Relaxed structures: La2BiO2

The amount of Fe in La2BiO2 was varied, by putting it in place of one Bi atom in cells of 45 and 25 atoms. In each cell the atoms and the lattice relaxed.

Fe substituting for Bi in La2BiO2 (I4/mmm), 11.1% Fe, spin-polarized, relaxed in r2SCAN (doubtful: the cells may differ in a second way, such as a distortion that only some of them made, so their differences needn't come from the stated change):
{"group": "Fmm2", "cell": {"a": 14.23, "b": 17.391, "c": 17.439}, "sites": [["Bi", "4a", 0, 0, 0.3361], ["Bi", "4a", 0, 0, 0.6646], ["Bi", "8c", 0, 0.1517, 0.8437], ["Bi", "8c", 0, 0.1657, 0.1595], ["Bi", "8c", 0, 0.1733, 0.5086], ["Fe", "4a", 0, 0, 0.8196], ["La", "8d", 0.1592, 0, 0.1691], ["La", "8d", 0.1594, 0, 0.5062], ["La", "8d", 0.1869, 0, 0.8359], ["La", "16e", 0.1584, 0.1699, 0.3363], ["La", "16e", 0.167, 0.1657, 0.6704], ["La", "16e", 0.1676, 0.1677, 0.0027], ["O", "8b", 0.25, 0.25, 0.0867], ["O", "8b", 0.25, 0.25, 0.2541], ["O", "8b", 0.25, 0.25, 0.4189], ["O", "16e", 0.2392, 0.0857, 0.2512], ["O", "16e", 0.241, 0.0853, 0.4222], ["O", "16e", 0.2469, 0.0822, 0.0859]]}

Fe substituting for Bi in La2BiO2 (I4/mmm), 11.1% Fe, spin-polarized, relaxed in PBEsol (doubtful: the cells may differ in a second way, such as a distortion that only some of them made, so their differences needn't come from the stated change):
{"group": "Fmm2", "cell": {"a": 14.039, "b": 17.192, "c": 17.226}, "sites": [["Bi", "4a", 0, 0, 0.3359], ["Bi", "4a", 0, 0, 0.6733], ["Bi", "8c", 0, 0.1527, 0.842], ["Bi", "8c", 0, 0.1674, 0.1604], ["Bi", "8c", 0, 0.1724, 0.5087], ["Fe", "4a", 0, 0, 0.8308], ["La", "8d", 0.1583, 0, 0.1688], ["La", "8d", 0.1591, 0, 0.5056], ["La", "8d", 0.1839, 0, 0.8347], ["La", "16e", 0.1578, 0.1696, 0.336], ["La", "16e", 0.1666, 0.1657, 0.67], ["La", "16e", 0.1668, 0.1674, 0.0021], ["O", "8b", 0.25, 0.25, 0.0861], ["O", "8b", 0.25, 0.25, 0.2538], ["O", "8b", 0.25, 0.25, 0.4186], ["O", "16e", 0.2387, 0.0859, 0.2505], ["O", "16e", 0.2411, 0.0853, 0.4217], ["O", "16e", 0.2469, 0.0821, 0.0855]]}

Fe substituting for Bi in La2BiO2 (I4/mmm), 20% Fe, spin-polarized, relaxed in r2SCAN:
{"group": "I4/m", "cell": {"a": 9.152, "c": 13.965}, "sites": [["Bi", "8h", 0.1152, 0.6914, 0.5], ["Fe", "2a", 0, 0, 0], ["La", "4e", 0, 0, 0.3368], ["La", "16i", 0.1024, 0.6972, 0.1636], ["O", "4d", 0, 0.5, 0.25], ["O", "16i", 0.0983, 0.1988, 0.2482]]}

Fe substituting for Bi in La2BiO2 (I4/mmm), 20% Fe, spin-polarized, relaxed in PBEsol:
{"group": "I4/m", "cell": {"a": 9.042, "c": 13.785}, "sites": [["Bi", "8h", 0.1131, 0.6933, 0.5], ["Fe", "2a", 0, 0, 0], ["La", "4e", 0, 0, 0.3374], ["La", "16i", 0.1021, 0.6976, 0.1627], ["O", "4d", 0, 0.5, 0.25], ["O", "16i", 0.0986, 0.199, 0.2481]]}

Fe substituting for Bi in La2BiO2 (I4/mmm), 20% Fe, spin-polarized, relaxed in HSE06:
{"group": "I4/m", "cell": {"a": 9.129, "c": 13.983}, "sites": [["Bi", "8h", 0.1164, 0.6911, 0.5], ["Fe", "2a", 0, 0, 0], ["La", "4e", 0, 0, 0.3361], ["La", "16i", 0.1026, 0.6968, 0.1643], ["O", "4d", 0, 0.5, 0.25], ["O", "16i", 0.0982, 0.1988, 0.248]]}
